Computed properties of V3Pd2 (I4/mmm)

The starting structure is a calculated one from the Open Quantum Materials Database.

How was it computed?
The geometry is from r2SCAN (our DFT code, 500 eV cutoff) under symmetry constraints. Values from PBEsol (our DFT code) follow a separate relaxation.

Computing times, on virtual CPUs of a shared AMD EPYC server
Method | k-points | One run
r2SCAN (our DFT code) | 12×12×12 | 42 s on 1 CPU
PBEsol (our DFT code) | 12×12×12 | 32 s on 1 CPU
revTPSS (VASP) | 12×12×12 | not given
HSE06 (our DFT code) | 10×10×10 | 35 s on 8 CPUs
HSE12s (our DFT code) | 10×10×10 | 34 s on 8 CPUs
One run is the wall time to compute the 5-atom cell from scratch, at fixed geometry with those k-points, plus any analysis of its bands, orbitals and charges, which differs between methods.

The plasma energy is the unscreened one, from the bands' slopes on the Fermi surface, which was sampled on a fine grid of its own, and not on the k-mesh. It is not the plasmon's energy, which is shifted by transitions between bands. Among metals that have been measured, Drude fits to optical data mostly come within 10% of such values for simple and noble metals. They are up to about 40% lower for transition metals and their compounds, and lower still for strongly correlated ones. The mean over directions is a root mean square, and can be far from the value in any one direction: here the values in the basal plane and along c differ by a factor of up to 1.6. The resistivity is only the part that phonons cause in a perfect, ordered crystal, by the Boltzmann equation with harmonic phonons and no thermal expansion. In tests, half of 74 compounds measured 1.1 to 2 times r2SCAN's value, or 1.2 to 2.1 times PBEsol's, in part from their defects. A quarter measured more, carbides often several times as much, and a few about a third less than was computed. The mean over directions is the inverse of the mean conductivity, and is near a polycrystal's value.

What does the calculation predict?
Property | Method and value
Formation energy (eV/atom) | r2SCAN gives −0.226, PBEsol gives −0.220
Volume per atom (Å³) | r2SCAN gives 13.90, PBEsol gives 13.60
Resistivity from phonons at 300 K (mean over directions), in μΩ cm | r2SCAN gives 22.2, PBEsol gives 21.5
Drude plasma energy (mean over directions), in eV | r2SCAN gives 4.55, PBEsol gives 4.57

It has no band gap in r2SCAN, and the states at the Fermi level are mainly V d. It has none in HSE06 or HSE12s either.

What is known of its stability?
At 0 K, r2SCAN finds no imaginary vibration in a supercell of 320 atoms.

Where are the atoms?
The crystal is tetragonal (I4/mmm). Its primitive cell in JSON:
{"lattice_angstrom": [[0.0, -2.9695, 0.0], [-2.9695, 0.0, 0.0], [1.4848, -1.4848, -7.8788]], "species": ["V", "V", "V", "Pd", "Pd"], "fractional": [[0.0, 0.0, 0.0], [0.4088, 0.5912, 0.1824], [0.5912, 0.4088, 0.8176], [0.1881, 0.8119, 0.6237], [0.8119, 0.1881, 0.3763]]}